Computed properties of LaCeY6Ag4 (I4/mmm)

This crystal was modelled from LaY3Ag2 (P4/mmm) by replacing 50% of the La by Ce in an ordered pattern.

Method
The geometry is from PBEsol (VASP, 500 eV cutoff) under symmetry constraints. Values from the machine-learned potential MACE-MPA-0 and LDA (our DFT code) follow a separate relaxation.

Computing times, on virtual CPUs of a shared AMD EPYC server
Method | k-points | One run
PBEsol (VASP) | 6×6×6 | not given
LDA (our DFT code) | 6×6×6 | 77 s on 2 CPUs
MACE-MPA-0 | n/a | under 1 s on 1 CPU
One run is the wall time to compute the 12-atom cell from scratch, at fixed geometry with those k-points, plus any analysis of its bands, orbitals and charges, which differs between methods.

The spins were started parallel, and another order may lie lower.

Structure
The crystal is tetragonal (I4/mmm). Its primitive cell in fractional coordinates:
a, b, c = 5.042, 5.042, 12.565 Å; α, β, γ = 101.57°, 101.57°, 90°
Y 0.25 0.75 0.5
Y 0.75 0.25 0.5
Y 0.1009 0.6009 0.2017
Y 0.6009 0.1009 0.2017
Y 0.3991 0.8991 0.7983
Y 0.8991 0.3991 0.7983
Ag 0.1752 0.1752 0.3504
Ag 0.6751 0.6751 0.3502
Ag 0.3249 0.3249 0.6498
Ag 0.8248 0.8248 0.6496
Ce 0 0 0
La 0.5 0.5 0

Properties
Formation energy (eV/atom): PBEsol gives −0.182, MACE-MPA-0 gives −0.195
Spin moment per atom (μB): PBEsol gives 0.10, LDA gives 0.00
Volume per atom (Å³): PBEsol gives 25.52, MACE-MPA-0 gives 27.30
Bulk modulus (GPa): MACE-MPA-0 gives 44

It has no band gap in PBEsol, and the states at the Fermi level are mainly Ce f and Y d. PBEsol in our DFT code has no result, as its electronic state failed the program's own checks. TM in the program VASP has no result, as it failed a test of convergence.

Stability
At 0 K, MACE-MPA-0 finds no imaginary vibration in a supercell of 48 atoms. Its PBEsol energy of mixing from LaY3Ag2 and CeY3Ag2 in the P4/mmm structure is +8 meV/atom.